Monoclinic HfZr2TaS8 from first principles

HfZr2TaS8 was built from HfZr2TaSe8 (P2/m; itself made from HfSe2 by substitution) by replacing Se by S.

How was it computed?
We optimised the atoms and lattice with plane-wave PBE+D3(BJ) in VASP, keeping the symmetry.

Computing times, on virtual CPUs of a shared server
Method | k-points | One run
PBE+D3(BJ) (VASP) | 5×9×3 | 3.7 min on 2 CPUs
One run is the wall time to compute the 12-atom cell from scratch, at fixed geometry with those k-points, plus any analysis of its bands, orbitals and charges, which differs between methods.

The density of states is a broadened average over interpolated bands, and can be 20% or more from the value at the Fermi level itself. The orbitals' densities at the program's own Fermi level add up to more than the PBE+D3(BJ) density of states. Two such values in three are over 10% too low, and some by half. The formation energy's elemental references include the S8 molecule. A review of the runs doubts the density of states, as the average over energy may be centred away from the program's own Fermi level.

Where are the atoms?
data_HfZr2TaS8
_symmetry_space_group_name_H-M 'P2/m'
_symmetry_Int_Tables_number 10
_cell_length_a 6.138
_cell_length_b 3.534
_cell_length_c 11.471
_cell_angle_alpha 90
_cell_angle_beta 90.1
_cell_angle_gamma 90
loop_
_atom_site_label
_atom_site_fract_x
_atom_site_fract_y
_atom_site_fract_z
S1 0.1666 0.5 0.3686
S2 0.3252 0 0.1284
S3 0.8407 0.5 0.1278
S4 0.3334 0 0.6316
Zr1 0 0 0.5
Zr2 0.5 0.5 0.5
Hf1 0.5 0.5 0
Ta1 0 0 0

What does the calculation predict?
Property | PBE+D3(BJ)
Formation energy (eV/atom) | −1.514
Volume per atom (Å³) | 20.73
Density of states within 0.4 eV of E_F (states/eV per atom) | 0.24

It has no band gap in PBE+D3(BJ), and the states at the Fermi level are mainly Ta d and S p.